Crystal record: Zr2Pt2AlSb (I-42d)

This crystal was built from Zr2Ni2GaSb (I-42d) by replacing Ga by Al, then replacing Ni by Pt.

Method
Structure relaxed by HSE06 in our DFT code. Relaxed separately: r2SCAN (our DFT code), the machine-learned potential PET-OMat-S and r2SCAN+rVV10 (our DFT code).

Computing times, on virtual CPUs of a shared AMD EPYC server
Method | k-points | One run
HSE06 (our DFT code) | 4×4×4 | 77 s on 4 CPUs
r2SCAN (our DFT code) | 6×6×6 | 2.6 min on 1 CPU
r2SCAN+rVV10 (our DFT code) | 6×6×6 | 68 s on 1 CPU
TASK (GPAW) | 6×6×6 | not given
DSH (our DFT code) | 3×3×3 | 79 s on 2 CPUs
PET-OMat-S | n/a | under 1 s on 1 CPU
One run is the wall time to compute the 12-atom cell from scratch, at fixed geometry with those k-points, plus any analysis of its bands, orbitals and charges, which differs between methods. One run of DSH (our DFT code) leaves out the run for its permittivity. Semilocal runs correct the energies, forces and stresses of HSE06 (our DFT code) for a coarse k-mesh, and a single run's time leaves them out.

Spin-orbit coupling is left out of the properties listed below, though the crystal holds Pt and Sb.

Structure
The crystal is tetragonal (I-42d). Its primitive cell in POSCAR format:
Zr2Pt2AlSb
1.0
-3.139 3.139 6.2793
3.139 -3.139 6.2793
3.139 3.139 -6.2793
Pt Al Zr Sb
4 2 4 2
Direct
0.6343 0.625 0.5093
0.375 0.8843 0.0093
0.1157 0.125 0.4907
0.875 0.3657 0.9907
0.75 0.25 0.5
0 0 0
0.9956 0.4956 0.5
0.5044 0.0044 0.5
0.7544 0.7544 0
0.2456 0.2456 0
0.25 0.75 0.5
0.5 0.5 0

Properties
Property | HSE06 | r2SCAN | PET-OMat-S | r2SCAN+rVV10
Band gap (eV) | 1.48 | 1.23 | n/a | 1.24
Formation energy (eV/atom) | −1.252 | −1.175 | −1.037 | −1.151
Volume per atom (Å³) | 20.62 | 20.84 | 21.01 | 20.66
Bulk modulus (GPa) | n/a | n/a | 138 | n/a
Shear modulus (GPa) | n/a | n/a | 65 | n/a
Debye temperature from elasticity (K) | n/a | n/a | 315 | n/a
Highest TO phonon at Γ (cm⁻¹) | 312 | 307 | 301 | n/a

Stability
At 0 K, HSE06 finds no imaginary vibration at the zone centre.